Relaxed structures: LiYS2

In LiYS2, every Y atom was replaced by In, La or Lu. Each began in the structure of LiYS2, and the atoms and the lattice relaxed within its symmetry.

LiYS2 (P-3m1), relaxed in PBEsol (VASP):
{"group": "P-3m1", "cell": {"a": 3.802, "c": 6.379}, "sites": [["Li", "1a", 0, 0, 0], ["S", "2d", "1/3", "2/3", 0.2503], ["Y", "1b", 0, 0, 0.5]]}

LiYS2 (P-3m1), relaxed in r2SCAN (VASP):
{"group": "P-3m1", "cell": {"a": 3.848, "c": 6.45}, "sites": [["Li", "1a", 0, 0, 0], ["S", "2d", "1/3", "2/3", 0.2524], ["Y", "1b", 0, 0, 0.5]]}

LiYS2 (P-3m1), relaxed in WC (GPAW):
{"group": "P-3m1", "cell": {"a": 3.805, "c": 6.398}, "sites": [["Li", "1a", 0, 0, 0], ["S", "2d", "1/3", "2/3", 0.2516], ["Y", "1b", 0, 0, 0.5]]}

LiInS2 (P-3m1), relaxed in PBEsol (VASP):
{"group": "P-3m1", "cell": {"a": 3.706, "c": 6.2}, "sites": [["In", "1b", 0, 0, 0.5], ["Li", "1a", 0, 0, 0], ["S", "2d", "1/3", "2/3", 0.2553]]}

LiInS2 (P-3m1), relaxed in r2SCAN (VASP):
{"group": "P-3m1", "cell": {"a": 3.73, "c": 6.252}, "sites": [["In", "1b", 0, 0, 0.5], ["Li", "1a", 0, 0, 0], ["S", "2d", "1/3", "2/3", 0.2574]]}

LiInS2 (P-3m1), relaxed in WC (SIESTA):
{"group": "P-3m1", "cell": {"a": 3.735, "c": 6.259}, "sites": [["In", "1b", 0, 0, 0.5], ["Li", "1a", 0, 0, 0], ["S", "2d", "1/3", "2/3", 0.2555]]}

LiLaS2 (P-3m1), unstable to distortion according to a learned potential, relaxed in PBEsol (VASP):
{"group": "P-3m1", "cell": {"a": 4.016, "c": 6.589}, "sites": [["La", "1b", 0, 0, 0.5], ["Li", "1a", 0, 0, 0], ["S", "2d", "1/3", "2/3", 0.2455]]}

LiLaS2 (P-3m1), unstable to distortion according to a learned potential, relaxed in r2SCAN (VASP):
{"group": "P-3m1", "cell": {"a": 4.063, "c": 6.684}, "sites": [["La", "1b", 0, 0, 0.5], ["Li", "1a", 0, 0, 0], ["S", "2d", "1/3", "2/3", 0.2473]]}

LiLaS2 (P-3m1), unstable to distortion according to a learned potential, relaxed in WC (SIESTA):
{"group": "P-3m1", "cell": {"a": 4.035, "c": 6.64}, "sites": [["La", "1b", 0, 0, 0.5], ["Li", "1a", 0, 0, 0], ["S", "2d", "1/3", "2/3", 0.2457]]}

LiLuS2 (P-3m1), relaxed in PBEsol (VASP):
{"group": "P-3m1", "cell": {"a": 3.728, "c": 6.305}, "sites": [["Li", "1a", 0, 0, 0], ["Lu", "1b", 0, 0, 0.5], ["S", "2d", "1/3", "2/3", 0.2532]]}

LiLuS2 (P-3m1), relaxed in r2SCAN (VASP):
{"group": "P-3m1", "cell": {"a": 3.771, "c": 6.369}, "sites": [["Li", "1a", 0, 0, 0], ["Lu", "1b", 0, 0, 0.5], ["S", "2d", "1/3", "2/3", 0.2553]]}

LiLuS2 (P-3m1), relaxed in WC (GPAW):
{"group": "P-3m1", "cell": {"a": 3.733, "c": 6.335}, "sites": [["Li", "1a", 0, 0, 0], ["Lu", "1b", 0, 0, 0.5], ["S", "2d", "1/3", "2/3", 0.2547]]}

LiLaS2 (P-3m1), held on the lattice of LiYS2, relaxed in HSE06 (VASP):
{"group": "P-3m1", "cell": {"a": 3.84, "c": 6.45}, "sites": [["La", "1b", 0, 0, 0.5], ["Li", "1a", 0, 0, 0], ["S", "2d", "1/3", "2/3", 0.2295]]}

LiLaS2 (P-3m1), held on the lattice of LiYS2, relaxed in PBEsol (VASP):
{"group": "P-3m1", "cell": {"a": 3.802, "c": 6.379}, "sites": [["La", "1b", 0, 0, 0.5], ["Li", "1a", 0, 0, 0], ["S", "2d", "1/3", "2/3", 0.2262]]}

LiLaS2 (P-3m1), held on the lattice of LiYS2, relaxed in r2SCAN (VASP):
{"group": "P-3m1", "cell": {"a": 3.848, "c": 6.45}, "sites": [["La", "1b", 0, 0, 0.5], ["Li", "1a", 0, 0, 0], ["S", "2d", "1/3", "2/3", 0.2286]]}

LiLaS2 (P-3m1), held on the lattice of LiYS2, relaxed in WC (SIESTA):
{"group": "P-3m1", "cell": {"a": 3.811, "c": 6.427}, "sites": [["La", "1b", 0, 0, 0.5], ["Li", "1a", 0, 0, 0], ["S", "2d", "1/3", "2/3", 0.2258]]}
